Relaxed structures: La2YLu3O9

In La2YLu3O9, one Lu atom in 9 (site 2 of 3) was replaced by Sc, Sr or Ba. All runs used one cell of 45 atoms, in which the atoms and the lattice relaxed.

La2YLu3O9 (P3m1), relaxed in r2SCAN:
{"group": "P3m1", "cell": {"a": 3.715, "c": 17.653}, "sites": [["La", "1b", "1/3", "2/3", 0.5807], ["La", "1b", "1/3", "2/3", 0.9292], ["Lu", "1a", 0, 0, 0.0977], ["Lu", "1a", 0, 0, 0.4084], ["Lu", "1b", "1/3", "2/3", 0.2537], ["O", "1a", 0, 0, 0.2198], ["O", "1a", 0, 0, 0.5332], ["O", "1a", 0, 0, 0.8817], ["O", "1b", "1/3", "2/3", 0.1242], ["O", "1b", "1/3", "2/3", 0.4341], ["O", "1b", "1/3", "2/3", 0.7811], ["O", "1c", "2/3", "1/3", 0.013], ["O", "1c", "2/3", "1/3", 0.3256], ["O", "1c", "2/3", "1/3", 0.6647], ["Y", "1a", 0, 0, 0.7528]]}

La2YLu3O9 (P3m1), relaxed in PBEsol:
{"group": "P3m1", "cell": {"a": 3.699, "c": 17.453}, "sites": [["La", "1b", "1/3", "2/3", 0.5814], ["La", "1b", "1/3", "2/3", 0.9289], ["Lu", "1a", 0, 0, 0.0968], ["Lu", "1a", 0, 0, 0.4089], ["Lu", "1b", "1/3", "2/3", 0.2538], ["O", "1a", 0, 0, 0.2197], ["O", "1a", 0, 0, 0.5341], ["O", "1a", 0, 0, 0.8815], ["O", "1b", "1/3", "2/3", 0.1235], ["O", "1b", "1/3", "2/3", 0.435], ["O", "1b", "1/3", "2/3", 0.7812], ["O", "1c", "2/3", "1/3", 0.0119], ["O", "1c", "2/3", "1/3", 0.3259], ["O", "1c", "2/3", "1/3", 0.6647], ["Y", "1a", 0, 0, 0.7527]]}

La2YLu3O9 (P3m1), relaxed in r2SCAN+D3(BJ):
{"group": "P3m1", "cell": {"a": 3.708, "c": 17.548}, "sites": [["La", "1b", "1/3", "2/3", 0.0707], ["La", "1b", "1/3", "2/3", 0.4193], ["Lu", "1a", 0, 0, 0.592], ["Lu", "1a", 0, 0, 0.9025], ["Lu", "1b", "1/3", "2/3", 0.7461], ["O", "1a", 0, 0, 0.1183], ["O", "1a", 0, 0, 0.4668], ["O", "1a", 0, 0, 0.7799], ["O", "1b", "1/3", "2/3", 0.2188], ["O", "1b", "1/3", "2/3", 0.5661], ["O", "1b", "1/3", "2/3", 0.8758], ["O", "1c", "2/3", "1/3", 0.3352], ["O", "1c", "2/3", "1/3", 0.6743], ["O", "1c", "2/3", "1/3", 0.9868], ["Y", "1a", 0, 0, 0.2475]]}

Sc substituting for Lu (site 2 of 3) in La2YLu3O9 (P3m1), 1 in 9, relaxed in r2SCAN:
{"group": "P31m", "cell": {"a": 6.424, "c": 17.65}, "sites": [["La", "3c", 0, 0.6666, 0.4188], ["La", "3c", 0, 0.6675, 0.0694], ["Lu", "1a", 0, 0, 0.5915], ["Lu", "2b", "1/3", "2/3", 0.5919], ["Lu", "2b", "1/3", "2/3", 0.9048], ["Lu", "3c", 0, 0.6634, 0.747], ["O", "1a", 0, 0, 0.1177], ["O", "1a", 0, 0, 0.467], ["O", "1a", 0, 0, 0.7784], ["O", "2b", "1/3", "2/3", 0.1179], ["O", "2b", "1/3", "2/3", 0.4672], ["O", "2b", "1/3", "2/3", 0.783], ["O", "3c", 0, 0.3333, 0.3356], ["O", "3c", 0, 0.3393, 0.6757], ["O", "3c", 0, 0.3487, 0.9863], ["O", "3c", 0, 0.6669, 0.2188], ["O", "3c", 0, 0.668, 0.5666], ["O", "3c", 0, 0.6805, 0.8764], ["Sc", "1a", 0, 0, 0.8927], ["Y", "1a", 0, 0, 0.2466], ["Y", "2b", "1/3", "2/3", 0.2464]]}

Sc substituting for Lu (site 2 of 3) in La2YLu3O9 (P3m1), 1 in 9, relaxed in PBEsol:
{"group": "P31m", "cell": {"a": 6.394, "c": 17.447}, "sites": [["La", "3c", 0, 0.6666, 0.4182], ["La", "3c", 0, 0.6676, 0.0697], ["Lu", "1a", 0, 0, 0.5912], ["Lu", "2b", "1/3", "2/3", 0.5914], ["Lu", "2b", "1/3", "2/3", 0.9055], ["Lu", "3c", 0, 0.6641, 0.7469], ["O", "1a", 0, 0, 0.1179], ["O", "1a", 0, 0, 0.4662], ["O", "1a", 0, 0, 0.779], ["O", "2b", "1/3", "2/3", 0.1179], ["O", "2b", "1/3", "2/3", 0.4664], ["O", "2b", "1/3", "2/3", 0.7828], ["O", "3c", 0, 0.3332, 0.3356], ["O", "3c", 0, 0.3379, 0.6754], ["O", "3c", 0, 0.3475, 0.9873], ["O", "3c", 0, 0.6668, 0.2186], ["O", "3c", 0, 0.6677, 0.5658], ["O", "3c", 0, 0.6802, 0.8773], ["Sc", "1a", 0, 0, 0.8941], ["Y", "1a", 0, 0, 0.2467], ["Y", "2b", "1/3", "2/3", 0.2464]]}

Sc substituting for Lu (site 2 of 3) in La2YLu3O9 (P3m1), 1 in 9, relaxed in r2SCAN+D3(BJ):
{"group": "P31m", "cell": {"a": 6.409, "c": 17.542}, "sites": [["La", "3c", 0, 0.6666, 0.4188], ["La", "3c", 0, 0.6676, 0.0692], ["Lu", "1a", 0, 0, 0.5921], ["Lu", "2b", "1/3", "2/3", 0.5922], ["Lu", "2b", "1/3", "2/3", 0.9047], ["Lu", "3c", 0, 0.6643, 0.7468], ["O", "1a", 0, 0, 0.1177], ["O", "1a", 0, 0, 0.4671], ["O", "1a", 0, 0, 0.7787], ["O", "2b", "1/3", "2/3", 0.1177], ["O", "2b", "1/3", "2/3", 0.4673], ["O", "2b", "1/3", "2/3", 0.7825], ["O", "3c", 0, 0.3332, 0.3354], ["O", "3c", 0, 0.3375, 0.6756], ["O", "3c", 0, 0.3471, 0.986], ["O", "3c", 0, 0.6669, 0.2186], ["O", "3c", 0, 0.6676, 0.5668], ["O", "3c", 0, 0.6801, 0.8766], ["Sc", "1a", 0, 0, 0.8937], ["Y", "1a", 0, 0, 0.2469], ["Y", "2b", "1/3", "2/3", 0.2466]]}

Sc substituting for Lu (site 2 of 3) in La2YLu3O9 (P3m1), 1 in 9, relaxed in HSE06:
{"group": "P31m", "cell": {"a": 6.418, "c": 17.706}, "sites": [["La", "3c", 0, 0.6665, 0.4182], ["La", "3c", 0, 0.6672, 0.071], ["Lu", "1a", 0, 0, 0.59], ["Lu", "2b", "1/3", "2/3", 0.5906], ["Lu", "2b", "1/3", "2/3", 0.9062], ["Lu", "3c", 0, 0.6624, 0.7473], ["O", "1a", 0, 0, 0.118], ["O", "1a", 0, 0, 0.4653], ["O", "1a", 0, 0, 0.7782], ["O", "2b", "1/3", "2/3", 0.1186], ["O", "2b", "1/3", "2/3", 0.4657], ["O", "2b", "1/3", "2/3", 0.7839], ["O", "3c", 0, 0.3334, 0.3353], ["O", "3c", 0, 0.3414, 0.6752], ["O", "3c", 0, 0.3516, 0.9881], ["O", "3c", 0, 0.667, 0.2189], ["O", "3c", 0, 0.6684, 0.5649], ["O", "3c", 0, 0.6823, 0.877], ["Sc", "1a", 0, 0, 0.8919], ["Y", "1a", 0, 0, 0.2464], ["Y", "2b", "1/3", "2/3", 0.2463]]}

Sr substituting for Lu (site 2 of 3) in La2YLu3O9 (P3m1), 1 in 9, spin-polarized, relaxed in r2SCAN:
{"group": "P31m", "cell": {"a": 6.496, "c": 17.596}, "sites": [["La", "3c", 0, 0.6643, 0.0733], ["La", "3c", 0, 0.6673, 0.4197], ["Lu", "1a", 0, 0, 0.5934], ["Lu", "2b", "1/3", "2/3", 0.5921], ["Lu", "2b", "1/3", "2/3", 0.9014], ["Lu", "3c", 0, 0.6563, 0.745], ["O", "1a", 0, 0, 0.1199], ["O", "1a", 0, 0, 0.4679], ["O", "1a", 0, 0, 0.7541], ["O", "2b", "1/3", "2/3", 0.1224], ["O", "2b", "1/3", "2/3", 0.4684], ["O", "2b", "1/3", "2/3", 0.7748], ["O", "3c", 0, 0.334, 0.3391], ["O", "3c", 0, 0.3496, 0.992], ["O", "3c", 0, 0.3645, 0.6684], ["O", "3c", 0, 0.6452, 0.8695], ["O", "3c", 0, 0.6671, 0.2235], ["O", "3c", 0, 0.6736, 0.5674], ["Sr", "1a", 0, 0, 0.9065], ["Y", "1a", 0, 0, 0.248], ["Y", "2b", "1/3", "2/3", 0.2492]]}

Sr substituting for Lu (site 2 of 3) in La2YLu3O9 (P3m1), 1 in 9, spin-polarized, relaxed in PBEsol:
{"group": "P31m", "cell": {"a": 6.463, "c": 17.4}, "sites": [["La", "3c", 0, 0.6645, 0.0735], ["La", "3c", 0, 0.6673, 0.419], ["Lu", "1a", 0, 0, 0.5931], ["Lu", "2b", "1/3", "2/3", 0.5917], ["Lu", "2b", "1/3", "2/3", 0.9022], ["Lu", "3c", 0, 0.6568, 0.7447], ["O", "1a", 0, 0, 0.1202], ["O", "1a", 0, 0, 0.4672], ["O", "1a", 0, 0, 0.7556], ["O", "2b", "1/3", "2/3", 0.1224], ["O", "2b", "1/3", "2/3", 0.4673], ["O", "2b", "1/3", "2/3", 0.7749], ["O", "3c", 0, 0.3338, 0.339], ["O", "3c", 0, 0.3489, 0.993], ["O", "3c", 0, 0.3618, 0.6683], ["O", "3c", 0, 0.6455, 0.8702], ["O", "3c", 0, 0.667, 0.2234], ["O", "3c", 0, 0.673, 0.5666], ["Sr", "1a", 0, 0, 0.9067], ["Y", "1a", 0, 0, 0.2482], ["Y", "2b", "1/3", "2/3", 0.2494]]}

Sr substituting for Lu (site 2 of 3) in La2YLu3O9 (P3m1), 1 in 9, spin-polarized, relaxed in r2SCAN+D3(BJ):
{"group": "P31m", "cell": {"a": 6.482, "c": 17.476}, "sites": [["La", "3c", 0, 0.6644, 0.073], ["La", "3c", 0, 0.6674, 0.4197], ["Lu", "1a", 0, 0, 0.5942], ["Lu", "2b", "1/3", "2/3", 0.5925], ["Lu", "2b", "1/3", "2/3", 0.9015], ["Lu", "3c", 0, 0.657, 0.7446], ["O", "1a", 0, 0, 0.1198], ["O", "1a", 0, 0, 0.4682], ["O", "1a", 0, 0, 0.755], ["O", "2b", "1/3", "2/3", 0.1222], ["O", "2b", "1/3", "2/3", 0.4684], ["O", "2b", "1/3", "2/3", 0.7741], ["O", "3c", 0, 0.3338, 0.3389], ["O", "3c", 0, 0.3497, 0.9915], ["O", "3c", 0, 0.3608, 0.6686], ["O", "3c", 0, 0.6453, 0.8694], ["O", "3c", 0, 0.6671, 0.2235], ["O", "3c", 0, 0.6728, 0.5679], ["Sr", "1a", 0, 0, 0.9064], ["Y", "1a", 0, 0, 0.2483], ["Y", "2b", "1/3", "2/3", 0.2495]]}

Ba substituting for Lu (site 2 of 3) in La2YLu3O9 (P3m1), 1 in 9, spin-polarized, relaxed in r2SCAN (doubtful: the result may have an error that comes from the set-up or the analysis):
{"group": "P31m", "cell": {"a": 6.531, "c": 17.614}, "sites": [["Ba", "1a", 0, 0, 0.9086], ["La", "3c", 0, 0.6622, 0.0764], ["La", "3c", 0, 0.668, 0.4203], ["Lu", "1a", 0, 0, 0.5942], ["Lu", "2b", "1/3", "2/3", 0.5911], ["Lu", "2b", "1/3", "2/3", 0.901], ["Lu", "3c", 0, 0.6515, 0.7425], ["O", "1a", 0, 0, 0.1207], ["O", "1a", 0, 0, 0.4674], ["O", "1a", 0, 0, 0.7451], ["O", "2b", "1/3", "2/3", 0.1251], ["O", "2b", "1/3", "2/3", 0.468], ["O", "2b", "1/3", "2/3", 0.7726], ["O", "3c", 0, 0.3345, 0.3398], ["O", "3c", 0, 0.3595, 0.9944], ["O", "3c", 0, 0.3708, 0.6661], ["O", "3c", 0, 0.6329, 0.8671], ["O", "3c", 0, 0.6674, 0.2252], ["O", "3c", 0, 0.6756, 0.5671], ["Y", "1a", 0, 0, 0.2491], ["Y", "2b", "1/3", "2/3", 0.2513]]}

Ba substituting for Lu (site 2 of 3) in La2YLu3O9 (P3m1), 1 in 9, spin-polarized, relaxed in PBEsol (doubtful: the result may have an error that comes from the set-up or the analysis):
{"group": "P31m", "cell": {"a": 6.496, "c": 17.418}, "sites": [["Ba", "1a", 0, 0, 0.9086], ["La", "3c", 0, 0.6627, 0.0765], ["La", "3c", 0, 0.6679, 0.4196], ["Lu", "1a", 0, 0, 0.5938], ["Lu", "2b", "1/3", "2/3", 0.5906], ["Lu", "2b", "1/3", "2/3", 0.9018], ["Lu", "3c", 0, 0.6521, 0.7423], ["O", "1a", 0, 0, 0.121], ["O", "1a", 0, 0, 0.4668], ["O", "1a", 0, 0, 0.7468], ["O", "2b", "1/3", "2/3", 0.125], ["O", "2b", "1/3", "2/3", 0.4669], ["O", "2b", "1/3", "2/3", 0.7727], ["O", "3c", 0, 0.3342, 0.3399], ["O", "3c", 0, 0.3582, 0.9954], ["O", "3c", 0, 0.3678, 0.6661], ["O", "3c", 0, 0.6336, 0.8678], ["O", "3c", 0, 0.6672, 0.2252], ["O", "3c", 0, 0.6747, 0.5663], ["Y", "1a", 0, 0, 0.2493], ["Y", "2b", "1/3", "2/3", 0.2514]]}

Ba substituting for Lu (site 2 of 3) in La2YLu3O9 (P3m1), 1 in 9, spin-polarized, relaxed in r2SCAN+D3(BJ) (doubtful: the result may have an error that comes from the set-up or the analysis):
{"group": "P31m", "cell": {"a": 6.516, "c": 17.497}, "sites": [["Ba", "1a", 0, 0, 0.9084], ["La", "3c", 0, 0.6625, 0.0761], ["La", "3c", 0, 0.6681, 0.4203], ["Lu", "1a", 0, 0, 0.5948], ["Lu", "2b", "1/3", "2/3", 0.5915], ["Lu", "2b", "1/3", "2/3", 0.901], ["Lu", "3c", 0, 0.6523, 0.742], ["O", "1a", 0, 0, 0.1207], ["O", "1a", 0, 0, 0.4678], ["O", "1a", 0, 0, 0.7465], ["O", "2b", "1/3", "2/3", 0.1249], ["O", "2b", "1/3", "2/3", 0.4679], ["O", "2b", "1/3", "2/3", 0.7718], ["O", "3c", 0, 0.3341, 0.3397], ["O", "3c", 0, 0.3596, 0.994], ["O", "3c", 0, 0.3668, 0.6663], ["O", "3c", 0, 0.633, 0.8669], ["O", "3c", 0, 0.6673, 0.2253], ["O", "3c", 0, 0.6746, 0.5675], ["Y", "1a", 0, 0, 0.2495], ["Y", "2b", "1/3", "2/3", 0.2516]]}
